Relaxed structures: CrSi

A uniaxial stress strained CrSi along [110]. Positive strain is tensile. The atoms and the rest of the lattice relaxed, so that the only stress is the imposed one.

CrSi (P213), relaxed in BEEF-vdW (VASP):
{"group": "P2_13", "cell": {"a": 4.585}, "sites": [["Cr", "4a", 0.112, 0.112, 0.112], ["Si", "4a", 0.0978, 0.5978, 0.9022]]}

CrSi (P213), -1.5% uniaxial strain along [110], relaxed in r2SCAN (VASP):
{"group": "P2_1", "cell": {"a": 4.534, "b": 4.573, "c": 4.534, "beta": 91.12}, "sites": [["Cr", "2a", 0.1119, 0.6121, 0.3629], ["Cr", "2a", 0.3855, 0.3868, 0.8599], ["Si", "2a", 0.1007, 0.099, 0.1532], ["Si", "2a", 0.4028, 0.9022, 0.6524]]}

CrSi (P213), -1.5% uniaxial strain along [110], relaxed in PBEsol (VASP):
{"group": "P2_1", "cell": {"a": 4.523, "b": 4.562, "c": 4.524, "beta": 91.12}, "sites": [["Cr", "2a", 0.1114, 0.6116, 0.3621], ["Cr", "2a", 0.3863, 0.3874, 0.8597], ["Si", "2a", 0.0999, 0.0986, 0.1535], ["Si", "2a", 0.403, 0.9025, 0.6525]]}

CrSi (P213), -1.5% uniaxial strain along [110], relaxed in BEEF-vdW (VASP):
{"group": "P2_1", "cell": {"a": 4.56, "b": 4.6, "c": 4.56, "beta": 91.11}, "sites": [["Cr", "2a", 0.1115, 0.6116, 0.362], ["Cr", "2a", 0.3862, 0.3874, 0.8597], ["Si", "2a", 0.1001, 0.0986, 0.1538], ["Si", "2a", 0.4029, 0.9024, 0.6526]]}

CrSi (P213), -3% uniaxial strain along [110], relaxed in r2SCAN (VASP):
{"group": "P2_1", "cell": {"a": 4.511, "b": 4.589, "c": 4.511, "beta": 92.26}, "sites": [["Cr", "2a", 0.1114, 0.6114, 0.3631], ["Cr", "2a", 0.3839, 0.3862, 0.8571], ["Si", "2a", 0.103, 0.0999, 0.1547], ["Si", "2a", 0.4036, 0.9025, 0.653]]}

CrSi (P213), -3% uniaxial strain along [110], relaxed in PBEsol (VASP):
{"group": "P2_1", "cell": {"a": 4.499, "b": 4.58, "c": 4.5, "beta": 92.24}, "sites": [["Cr", "2a", 0.1112, 0.611, 0.362], ["Cr", "2a", 0.3846, 0.3868, 0.857], ["Si", "2a", 0.102, 0.0994, 0.1552], ["Si", "2a", 0.4034, 0.9028, 0.6532]]}

CrSi (P213), -3% uniaxial strain along [110], relaxed in BEEF-vdW (VASP):
{"group": "P2_1", "cell": {"a": 4.536, "b": 4.616, "c": 4.537, "beta": 92.24}, "sites": [["Cr", "2a", 0.111, 0.611, 0.3618], ["Cr", "2a", 0.3846, 0.3867, 0.8573], ["Si", "2a", 0.1022, 0.0996, 0.1556], ["Si", "2a", 0.4036, 0.9027, 0.6529]]}

CrSi (P213), -4.5% uniaxial strain along [110], relaxed in r2SCAN (VASP):
{"group": "P2_1", "cell": {"a": 4.488, "b": 4.609, "c": 4.489, "beta": 93.42}, "sites": [["Cr", "2a", 0.1368, 0.3895, 0.8886], ["Cr", "2a", 0.3538, 0.1144, 0.3823], ["Si", "2a", 0.1538, 0.597, 0.4041], ["Si", "2a", 0.3434, 0.8991, 0.8948]]}

CrSi (P213), -4.5% uniaxial strain along [110], relaxed in PBEsol (VASP):
{"group": "P2_1", "cell": {"a": 4.475, "b": 4.6, "c": 4.478, "beta": 93.39}, "sites": [["Cr", "2a", 0.1109, 0.6104, 0.3616], ["Cr", "2a", 0.3833, 0.386, 0.8543], ["Si", "2a", 0.1038, 0.1006, 0.1572], ["Si", "2a", 0.404, 0.903, 0.6538]]}

CrSi (P213), -4.5% uniaxial strain along [110], relaxed in BEEF-vdW (VASP):
{"group": "P2_1", "cell": {"a": 4.513, "b": 4.636, "c": 4.515, "beta": 93.39}, "sites": [["Cr", "2a", 0.1109, 0.6103, 0.3614], ["Cr", "2a", 0.3832, 0.386, 0.8546], ["Si", "2a", 0.1042, 0.1006, 0.1577], ["Si", "2a", 0.4041, 0.903, 0.6534]]}

CrSi (P213), -4.5% uniaxial strain along [110], other dimensions held, relaxed in r2SCAN (VASP):
{"group": "P2_1", "cell": {"a": 4.456, "b": 4.558, "c": 4.456, "beta": 92.64}, "sites": [["Cr", "2a", 0.1381, 0.3894, 0.8887], ["Cr", "2a", 0.3552, 0.1135, 0.3839], ["Si", "2a", 0.1535, 0.5976, 0.4031], ["Si", "2a", 0.3441, 0.8994, 0.8959]]}

CrSi (P213), -4.5% uniaxial strain along [110], other dimensions held, relaxed in PBEsol (VASP):
{"group": "P2_1", "cell": {"a": 4.446, "b": 4.547, "c": 4.446, "beta": 92.64}, "sites": [["Cr", "2a", 0.1391, 0.3897, 0.889], ["Cr", "2a", 0.3553, 0.1131, 0.3845], ["Si", "2a", 0.1537, 0.5975, 0.4031], ["Si", "2a", 0.3436, 0.8998, 0.8969]]}

CrSi (P213), -4.5% uniaxial strain along [110], other dimensions held, relaxed in BEEF-vdW (VASP):
{"group": "P2_1", "cell": {"a": 4.483, "b": 4.585, "c": 4.483, "beta": 92.64}, "sites": [["Cr", "2a", 0.1393, 0.3897, 0.8891], ["Cr", "2a", 0.3555, 0.1131, 0.3845], ["Si", "2a", 0.1534, 0.5974, 0.4032], ["Si", "2a", 0.3433, 0.8997, 0.8966]]}
